Relaxed structures: Ni2NBr

Hydrostatic pressure was applied to Ni2NBr. The atoms and the lattice relaxed at each pressure.

Ni2NBr (P3m1), at 5 GPa, relaxed in PBEsol (VASP):
{"group": "P3m1", "cell": {"a": 3.2, "c": 5.968}, "sites": [["Br", "1b", "1/3", "2/3", 0.834], ["N", "1a", 0, 0, 0.398], ["Ni", "1a", 0, 0, 0.1073], ["Ni", "1b", "1/3", "2/3", 0.4213]]}

Ni2NBr (P3m1), at 10 GPa, relaxed in PBEsol (VASP):
{"group": "P3m1", "cell": {"a": 3.168, "c": 5.89}, "sites": [["Br", "1b", "1/3", "2/3", 0.8324], ["N", "1a", 0, 0, 0.4003], ["Ni", "1a", 0, 0, 0.1062], ["Ni", "1b", "1/3", "2/3", 0.4218]]}

Ni2NBr (P3m1), at 15 GPa, relaxed in PBEsol (VASP):
{"group": "P3m1", "cell": {"a": 3.14, "c": 5.823}, "sites": [["Br", "1b", "1/3", "2/3", 0.8313], ["N", "1a", 0, 0, 0.4026], ["Ni", "1a", 0, 0, 0.1053], ["Ni", "1b", "1/3", "2/3", 0.4214]]}

Ni2NBr (P3m1), at 20 GPa, relaxed in PBEsol (VASP):
{"group": "P3m1", "cell": {"a": 3.116, "c": 5.762}, "sites": [["Br", "1b", "1/3", "2/3", 0.8305], ["N", "1a", 0, 0, 0.4049], ["Ni", "1a", 0, 0, 0.1047], ["Ni", "1b", "1/3", "2/3", 0.4205]]}
